Relaxed structures: EuCoGe3

Films of EuCoGe3 with (100) faces were cut to different thicknesses. Each has the bulk's composition, and bare surfaces. The in-plane lattice was held at the bulk's, and all atoms relaxed.

The (100) surface of EuCoGe3 (I4mm), 6.4 Å film, spin-polarized, relaxed in PBEsol:
15
Lattice="9.7711 0 0 0 4.2421 0 0 0 17.2424" pbc="T T F"
Ge 2.423 0 6.404
Ge 9.008 2.121 6.446
Ge 7.382 0 6.458
Co 1.536 2.121 6.592
Eu 4.932 2.121 6.562
Eu 0.05 0 8.621
Ge 4.186 0 8.621
Co 6.463 0 8.621
Ge 2.519 2.121 8.621
Ge 7.475 2.121 8.621
Co 1.536 2.121 10.65
Eu 4.932 2.121 10.68
Ge 2.423 0 10.838
Ge 7.382 0 10.785
Ge 9.008 2.121 10.796

The (100) surface of EuCoGe3 (I4mm), 8.5 Å film, spin-polarized, relaxed in PBEsol:
20
Lattice="9.7711 0 0 0 4.2421 0 0 0 19.3635" pbc="T T F"
Ge 2.397 0 6.433
Ge 7.421 0 6.41
Ge 9.054 2.121 6.417
Eu 4.871 2.121 6.594
Co 1.541 2.121 6.661
Eu 0.033 0 8.625
Co 6.453 0 8.551
Ge 7.413 2.121 8.554
Ge 4.196 0 8.658
Ge 2.496 2.121 8.705
Ge 7.381 0 10.658
Eu 4.919 2.121 10.738
Ge 9.082 2.121 10.706
Ge 2.527 0 10.809
Co 1.568 2.121 10.813
Co 6.426 0 12.702
Eu 9.757 0 12.77
Ge 4.168 0 12.947
Ge 7.283 2.121 12.931
Ge 2.535 2.121 12.954
